Relaxed structures: Sn4ZnSe5

Hydrostatic pressure was applied to Sn4ZnSe5. The atoms and the lattice relaxed at each pressure.

Sn4ZnSe5 (I4/mmm), unstable to distortion according to a learned potential, relaxed in r2SCAN (VASP):
{"group": "I4/mmm", "cell": {"a": 4.24, "c": 29.868}, "sites": [["Se", "2b", 0, 0, 0.5], ["Se", "4e", 0, 0, 0.0825], ["Se", "4e", 0, 0, 0.2948], ["Sn", "4e", 0, 0, 0.2022], ["Sn", "4e", 0, 0, 0.4092], ["Zn", "2a", 0, 0, 0]]}

Sn4ZnSe5 (I4/mmm), unstable to distortion according to a learned potential, relaxed in LDA (CP2K):
{"group": "I4/mmm", "cell": {"a": 4.128, "c": 28.693}, "sites": [["Se", "2b", 0, 0, 0.5], ["Se", "4e", 0, 0, 0.0887], ["Se", "4e", 0, 0, 0.2992], ["Sn", "4e", 0, 0, 0.1997], ["Sn", "4e", 0, 0, 0.405], ["Zn", "2a", 0, 0, 0]]}

Sn4ZnSe5 (I4/mmm), at 1 GPa, relaxed in r2SCAN (VASP):
{"group": "I4/mmm", "cell": {"a": 4.206, "c": 29.403}, "sites": [["Se", "2b", 0, 0, 0.5], ["Se", "4e", 0, 0, 0.0843], ["Se", "4e", 0, 0, 0.2959], ["Sn", "4e", 0, 0, 0.2011], ["Sn", "4e", 0, 0, 0.4076], ["Zn", "2a", 0, 0, 0]]}

Sn4ZnSe5 (I4/mmm), at 1 GPa, relaxed in PBEsol (VASP):
{"group": "I4/mmm", "cell": {"a": 4.141, "c": 28.755}, "sites": [["Se", "2b", 0, 0, 0.5], ["Se", "4e", 0, 0, 0.0886], ["Se", "4e", 0, 0, 0.2992], ["Sn", "4e", 0, 0, 0.1993], ["Sn", "4e", 0, 0, 0.4048], ["Zn", "2a", 0, 0, 0]]}

Sn4ZnSe5 (I4/mmm), at 1 GPa, relaxed in LDA (CP2K):
{"group": "I4/mmm", "cell": {"a": 4.102, "c": 28.524}, "sites": [["Se", "2b", 0, 0, 0.5], ["Se", "4e", 0, 0, 0.0895], ["Se", "4e", 0, 0, 0.2995], ["Sn", "4e", 0, 0, 0.1993], ["Sn", "4e", 0, 0, 0.4046], ["Zn", "2a", 0, 0, 0]]}

Sn4ZnSe5 (I4/mmm), at 2 GPa, relaxed in r2SCAN (VASP):
{"group": "I4/mmm", "cell": {"a": 4.177, "c": 29.09}, "sites": [["Se", "2b", 0, 0, 0.5], ["Se", "4e", 0, 0, 0.0856], ["Se", "4e", 0, 0, 0.2967], ["Sn", "4e", 0, 0, 0.2003], ["Sn", "4e", 0, 0, 0.4065], ["Zn", "2a", 0, 0, 0]]}

Sn4ZnSe5 (I4/mmm), at 2 GPa, relaxed in PBEsol (VASP):
{"group": "I4/mmm", "cell": {"a": 4.116, "c": 28.591}, "sites": [["Se", "2b", 0, 0, 0.5], ["Se", "4e", 0, 0, 0.0892], ["Se", "4e", 0, 0, 0.2994], ["Sn", "4e", 0, 0, 0.1989], ["Sn", "4e", 0, 0, 0.4044], ["Zn", "2a", 0, 0, 0]]}

Sn4ZnSe5 (I4/mmm), at 2 GPa, relaxed in LDA (CP2K):
{"group": "I4/mmm", "cell": {"a": 4.079, "c": 28.374}, "sites": [["Se", "2b", 0, 0, 0.5], ["Se", "4e", 0, 0, 0.09], ["Se", "4e", 0, 0, 0.2998], ["Sn", "4e", 0, 0, 0.199], ["Sn", "4e", 0, 0, 0.4042], ["Zn", "2a", 0, 0, 0]]}

Sn4ZnSe5 (I4/mmm), at 3 GPa, relaxed in r2SCAN (VASP):
{"group": "I4/mmm", "cell": {"a": 4.151, "c": 28.855}, "sites": [["Se", "2b", 0, 0, 0.5], ["Se", "4e", 0, 0, 0.0866], ["Se", "4e", 0, 0, 0.2972], ["Sn", "4e", 0, 0, 0.1997], ["Sn", "4e", 0, 0, 0.4058], ["Zn", "2a", 0, 0, 0]]}

Sn4ZnSe5 (I4/mmm), at 3 GPa, relaxed in LDA (CP2K):
{"group": "I4/mmm", "cell": {"a": 4.057, "c": 28.245}, "sites": [["Se", "2b", 0, 0, 0.5], ["Se", "4e", 0, 0, 0.0905], ["Se", "4e", 0, 0, 0.2999], ["Sn", "4e", 0, 0, 0.1988], ["Sn", "4e", 0, 0, 0.4039], ["Zn", "2a", 0, 0, 0]]}
